Relaxed structures: SiC

In SiC, one Si atom in 20 (site 1 of 5) was replaced by W or Re. All runs used one cell of 40 atoms, in which the atoms and the lattice relaxed.

W substituting for Si (site 1 of 5) in SiC (P3m1), 1 in 20, spin-polarized, relaxed in r2SCAN (VASP):
{"group": "P3m1", "cell": {"a": 6.191, "c": 12.693}, "sites": [["C", "1a", 0, 0, 0.163], ["C", "1a", 0, 0, 0.5509], ["C", "1b", "1/3", "2/3", 0.9498], ["C", "1c", "2/3", "1/3", 0.3507], ["C", "1c", "2/3", "1/3", 0.7457], ["C", "3d", 0, 0.5, 0.5506], ["C", "3d", 0.0002, 0.5001, 0.1502], ["C", "3d", 0.167, 0.3339, 0.7495], ["C", "3d", 0.1677, 0.3354, 0.3526], ["C", "3d", 0.3508, 0.1754, 0.9453], ["Si", "1a", 0, 0, 0.4008], ["Si", "1b", "1/3", "2/3", 0.7995], ["Si", "1c", "2/3", "1/3", 0.2004], ["Si", "1c", "2/3", "1/3", 0.5985], ["Si", "3d", 0.0002, 0.5001, 0.4016], ["Si", "3d", 0.0005, 0.5002, 0.9999], ["Si", "3d", 0.1669, 0.3338, 0.6], ["Si", "3d", 0.168, 0.336, 0.2034], ["Si", "3d", 0.336, 0.168, 0.7968], ["W", "1a", 0, 0, 0.0018]]}

W substituting for Si (site 1 of 5) in SiC (P3m1), 1 in 20, spin-polarized, relaxed in PBEsol (VASP) (doubtful):
{"group": "P3m1", "cell": {"a": 6.19, "c": 12.689}, "sites": [["C", "1a", 0, 0, 0.1632], ["C", "1a", 0, 0, 0.5506], ["C", "1b", "1/3", "2/3", 0.9494], ["C", "1c", "2/3", "1/3", 0.3504], ["C", "1c", "2/3", "1/3", 0.7467], ["C", "3d", 0.0001, 0.5, 0.15], ["C", "3d", 0.167, 0.3339, 0.7495], ["C", "3d", 0.1677, 0.3353, 0.3523], ["C", "3d", 0.346, 0.173, 0.9454], ["C", "3d", 0.5, 0.0001, 0.5506], ["Si", "1a", 0, 0, 0.4006], ["Si", "1b", "1/3", "2/3", 0.7993], ["Si", "1c", "2/3", "1/3", 0.2001], ["Si", "1c", "2/3", "1/3", 0.5987], ["Si", "3d", 0.0033, 0.5017, 0.9998], ["Si", "3d", 0.1668, 0.3337, 0.6], ["Si", "3d", 0.169, 0.3379, 0.203], ["Si", "3d", 0.335, 0.1675, 0.7969], ["Si", "3d", 0.5, 0, 0.4015], ["W", "1a", 0, 0, 0.0047]]}

Re substituting for Si (site 1 of 5) in SiC (P3m1), 1 in 20, spin-polarized, relaxed in r2SCAN (VASP):
{"group": "P3m1", "cell": {"a": 6.186, "c": 12.681}, "sites": [["C", "1a", 0, 0, 0.1615], ["C", "1a", 0, 0, 0.5509], ["C", "1b", "1/3", "2/3", 0.9497], ["C", "1c", "2/3", "1/3", 0.3505], ["C", "1c", "2/3", "1/3", 0.7464], ["C", "3d", 0.0002, 0.5001, 0.1502], ["C", "3d", 0.167, 0.334, 0.7495], ["C", "3d", 0.1675, 0.3351, 0.3524], ["C", "3d", 0.3469, 0.1734, 0.9459], ["C", "3d", 0.5, 0, 0.5506], ["Re", "1a", 0, 0, 0.0025], ["Si", "1a", 0, 0, 0.4008], ["Si", "1b", "1/3", "2/3", 0.7996], ["Si", "1c", "2/3", "1/3", 0.2001], ["Si", "1c", "2/3", "1/3", 0.5987], ["Si", "3d", 0.0001, 0.5001, 0.4014], ["Si", "3d", 0.002, 0.501, 0], ["Si", "3d", 0.1669, 0.3338, 0.6], ["Si", "3d", 0.1683, 0.3365, 0.2029], ["Si", "3d", 0.3353, 0.1677, 0.7971]]}

Re substituting for Si (site 1 of 5) in SiC (P3m1), 1 in 20, spin-polarized, relaxed in PBEsol (VASP):
{"group": "P3m1", "cell": {"a": 6.187, "c": 12.687}, "sites": [["C", "1a", 0, 0, 0.1612], ["C", "1a", 0, 0, 0.5508], ["C", "1b", "1/3", "2/3", 0.9496], ["C", "1c", "2/3", "1/3", 0.3504], ["C", "1c", "2/3", "1/3", 0.7466], ["C", "3d", 0.0002, 0.5001, 0.1502], ["C", "3d", 0.167, 0.3341, 0.7495], ["C", "3d", 0.1675, 0.335, 0.3523], ["C", "3d", 0.3444, 0.1722, 0.946], ["C", "3d", 0.5, 0, 0.5505], ["Re", "1a", 0, 0, 0.0032], ["Si", "1a", 0, 0, 0.4007], ["Si", "1b", "1/3", "2/3", 0.7996], ["Si", "1c", "2/3", "1/3", 0.2001], ["Si", "1c", "2/3", "1/3", 0.5987], ["Si", "3d", 0.0027, 0.5014, 0.0003], ["Si", "3d", 0.1669, 0.3338, 0.6], ["Si", "3d", 0.1686, 0.3372, 0.2028], ["Si", "3d", 0.3348, 0.1674, 0.797], ["Si", "3d", 0.5, 0, 0.4013]]}
